Crystal record: LaIrAu (P-6m2)

LaIrAu was modelled from LaIrNi (P-6m2) by replacing Ni by Au.

Our DFT code relaxed the cell in r2SCAN, with our DFT code's soft PAW datasets, plane waves to 500 eV, Gaussian smearing of 0.1 eV. A copy was also relaxed with PBEsol (our DFT code).

Computing times, on virtual CPUs of a shared AMD EPYC server
Method | k-points | One run
r2SCAN (our DFT code) | 10×10×9 | 24 s on 1 CPU
PBEsol (our DFT code) | 10×10×9 | 21 s on 1 CPU
rSCAN (Quantum ESPRESSO) | 10×10×9 | not given
HSE06 (our DFT code) | 8×8×7 | 48 s on 2 CPUs
One run is the wall time to compute the 3-atom cell from scratch, at fixed geometry with those k-points, plus any analysis of its bands, orbitals and charges, which differs between methods.

A machine-learned potential finds that this structure, once disturbed, distorts and gains at least 24 meV per atom. The plasma energy is the unscreened one, from the bands' slopes on the Fermi surface, which was sampled on a fine grid of its own, and not on the k-mesh. It is not the plasmon's energy, which is shifted by transitions between bands. Among metals that have been measured, Drude fits to optical data mostly come within 10% of such values for simple and noble metals. They are up to about 40% lower for transition metals and their compounds, and lower still for strongly correlated ones. The mean over directions is a root mean square. Spin-orbit coupling can matter with Au and Ir: in tests on metals with 5d elements, it lowered the plasma energy by 5% typically and 17% at most. The product ρλ of resistivity and mean free path follows from the Fermi surface alone, which was sampled on a fine grid of its own, and not on the k-mesh. It assumes one mean free path λ for all electrons, and gives neither ρ nor λ by itself. The smaller it is, the less resistivity a thin film's or wire's surfaces add. As a guide to real films it is rough: among metals that have been measured, fits to resistivity against thickness match it for some, and are larger for most, at times tenfold. The mean over directions is a harmonic one, and can be far from the value in any one direction: here the values in the basal plane and along c differ by a factor of up to 2.0. Spin-orbit coupling can matter with Au and Ir: in tests on W and Pt, it raised ρλ by 10 to 25%.

The crystal is hexagonal (P-6m2). Its primitive cell in JSON:
{"lattice_angstrom": [[4.5145, 0.0, 0.0], [-2.2572, 3.9097, 0.0], [0.0, 0.0, 3.9804]], "species": ["Au", "La", "Ir"], "fractional": [[0.3333, 0.6667, 0.5], [0.0, 0.0, 0.0], [0.6667, 0.3333, 0.5]]}

At 0 K, PBEsol finds it unstable against strain.

Property | r2SCAN | PBEsol
Formation energy (eV/atom) | −0.544 | −0.399
Volume per atom (Å³) | 23.42 | 22.62
Drude plasma energy (mean over directions), in eV | 3.33 | 3.33
Resistivity times mean free path, ρλ (mean over directions), in 10⁻¹⁶ Ω m² | 15.3 | 14.2

It has no band gap in r2SCAN. It has none in HSE06 either. GAM in the program VASP disagrees on the formation energy, giving −0.178 eV/atom. BLYP in the program VASP disagrees on the formation energy, giving −0.717 eV/atom.